Computed properties of Zr3Ti2S10 (C2/m)

The starting structure is that of ZrS2 (P-3m1), with 2/5 of the Zr replaced by Ti in one ordered arrangement.

Structure relaxed by rVV10 in our DFT code. Also run on that structure: the hybrid HSE06+D3(BJ) (VASP).

Computing times, on virtual CPUs of a shared AMD EPYC server
Method | k-points | One run
rVV10 (our DFT code) | 7×7×2 | 61 s on 1 CPU
r2SCAN+D3(BJ) (our DFT code) | 7×7×2 | 61 s on 1 CPU
MS1 (VASP) | 7×7×2 | not given
HSE06+D3(BJ) (VASP) | 4×4×1 | not given
HISS (our DFT code) | 5×5×2 | 2.2 min on 2 CPUs
One run is the wall time to compute the 15-atom cell from scratch, at fixed geometry with those k-points, plus any analysis of its bands, orbitals and charges, which differs between methods. Semilocal runs correct the energies, forces and stresses of HISS (our DFT code) for a coarse k-mesh, and a single run's time leaves them out.

The formation energy's elemental references include the S8 molecule. The geometry comes from the rVV10 functional, which tends to make lattice constants too large, by up to about 3%.

The crystal is monoclinic (C2/m). Its primitive cell in POSCAR format:
Zr3Ti2S10
1.0
6.5901 -1.8049 -0.0438
6.5901 1.8049 -0.0438
-0.7086 0 13.7241
S Ti Zr
10 2 3
Direct
0.3634 0.3634 0.0186
0.6366 0.6366 0.9814
0.7618 0.7618 0.2281
0.0338 0.0338 0.1878
0.1713 0.1713 0.4187
0.4269 0.4269 0.3933
0.5731 0.5731 0.6067
0.8287 0.8287 0.5813
0.9662 0.9662 0.8122
0.2382 0.2382 0.7719
0.8001 0.8001 0.407
0.1999 0.1999 0.593
0.6031 0.6031 0.7932
0 0 0
0.3969 0.3969 0.2068

At 0 K, rVV10 finds it unstable, with imaginary vibration at the zone centre (down to 62i cm⁻¹), though r2SCAN+D3(BJ) in our DFT code finds no imaginary vibration at the zone centre.

Property | rVV10 | HSE06+D3(BJ)
Band gap (eV) | 0.35 | 1.19
Formation energy (eV/atom) | −1.585 | n/a
Volume per atom (Å³) | 21.76 | n/a

In rVV10 the gap is nearly direct; the valence edge is mainly S p; the conduction edge is mainly Ti d. The hybrid HISS in our DFT code disagrees on the band gap, giving 1.55 eV.